Relaxed structures: ScInAl2N4

Biaxial strain was applied to ScInAl2N4 in the (001) plane. Positive strain is tensile. Indices refer to the conventional cell of the ordered crystal (C2/m). The atoms and the rest of the lattice relaxed, so that the only stress is the imposed one.

ScInAl2N4 (C2/m), -1% biaxial strain in the (001) plane, relaxed in r2SCAN (VASP):
{"group": "C2/m", "cell": {"a": 10.114, "b": 3.033, "c": 5.291, "beta": 99.31}, "sites": [["Al", "4i", 0.2499, 0, 0.2507], ["In", "2b", 0, 0.5, 0], ["N", "4i", 0.1373, 0.5, 0.3833], ["N", "4i", 0.1412, 0, 0.8765], ["Sc", "2c", 0, 0, 0.5]]}

ScInAl2N4 (C2/m), -1% biaxial strain in the (001) plane, relaxed in PBEsol (Quantum ESPRESSO):
{"group": "C2/m", "cell": {"a": 10.08, "b": 3.028, "c": 5.277, "beta": 99.27}, "sites": [["Al", "4i", 0.2496, 0, 0.2508], ["In", "2b", 0, 0.5, 0], ["N", "4i", 0.1364, 0.5, 0.384], ["N", "4i", 0.1407, 0, 0.8762], ["Sc", "2c", 0, 0, 0.5]]}

ScInAl2N4 (C2/m), +1% biaxial strain in the (001) plane, relaxed in r2SCAN (VASP):
{"group": "C2/m", "cell": {"a": 10.319, "b": 3.094, "c": 5.233, "beta": 100.36}, "sites": [["Al", "4i", 0.2499, 0.5, 0.7497], ["In", "2b", 0, 0.5, 0], ["N", "4i", 0.1371, 0.5, 0.386], ["N", "4i", 0.1412, 0, 0.8798], ["Sc", "2c", 0, 0, 0.5]]}

ScInAl2N4 (C2/m), +1% biaxial strain in the (001) plane, relaxed in PBEsol (Quantum ESPRESSO):
{"group": "C2/m", "cell": {"a": 10.284, "b": 3.089, "c": 5.22, "beta": 100.26}, "sites": [["Al", "4i", 0.2498, 0, 0.2504], ["In", "2b", 0, 0.5, 0], ["N", "4i", 0.1362, 0.5, 0.3863], ["N", "4i", 0.1407, 0, 0.8791], ["Sc", "2c", 0, 0, 0.5]]}

ScInAl2N4 (C2/m), +2% biaxial strain in the (001) plane, relaxed in r2SCAN (VASP):
{"group": "C2/m", "cell": {"a": 10.421, "b": 3.124, "c": 5.209, "beta": 100.93}, "sites": [["Al", "4i", 0.2497, 0.5, 0.7499], ["In", "2b", 0, 0.5, 0], ["N", "4i", 0.1369, 0.5, 0.3872], ["N", "4i", 0.1411, 0, 0.8812], ["Sc", "2c", 0, 0, 0.5]]}

ScInAl2N4 (C2/m), +2% biaxial strain in the (001) plane, relaxed in PBEsol (Quantum ESPRESSO):
{"group": "C2/m", "cell": {"a": 10.386, "b": 3.12, "c": 5.196, "beta": 100.82}, "sites": [["Al", "4i", 0.25, 0, 0.2503], ["In", "2b", 0, 0.5, 0], ["N", "4i", 0.136, 0.5, 0.3873], ["N", "4i", 0.1406, 0, 0.8803], ["Sc", "2c", 0, 0, 0.5]]}

ScInAl2N4 (C2/m), +2% biaxial strain in the (001) plane, other dimensions held, relaxed in r2SCAN (VASP):
{"group": "C2/m", "cell": {"a": 10.421, "b": 3.124, "c": 5.263, "beta": 100.0}, "sites": [["Al", "4i", 0.2499, 0.5, 0.7499], ["In", "2b", 0, 0.5, 0], ["N", "4i", 0.1369, 0.5, 0.3865], ["N", "4i", 0.1411, 0, 0.8804], ["Sc", "2c", 0, 0, 0.5]]}

ScInAl2N4 (C2/m), +2% biaxial strain in the (001) plane, other dimensions held, relaxed in PBEsol (Quantum ESPRESSO):
{"group": "C2/m", "cell": {"a": 10.385, "b": 3.12, "c": 5.25, "beta": 99.93}, "sites": [["Al", "4i", 0.2497, 0, 0.2502], ["In", "2b", 0, 0.5, 0], ["N", "4i", 0.136, 0.5, 0.3867], ["N", "4i", 0.1406, 0, 0.8797], ["Sc", "2c", 0, 0, 0.5]]}
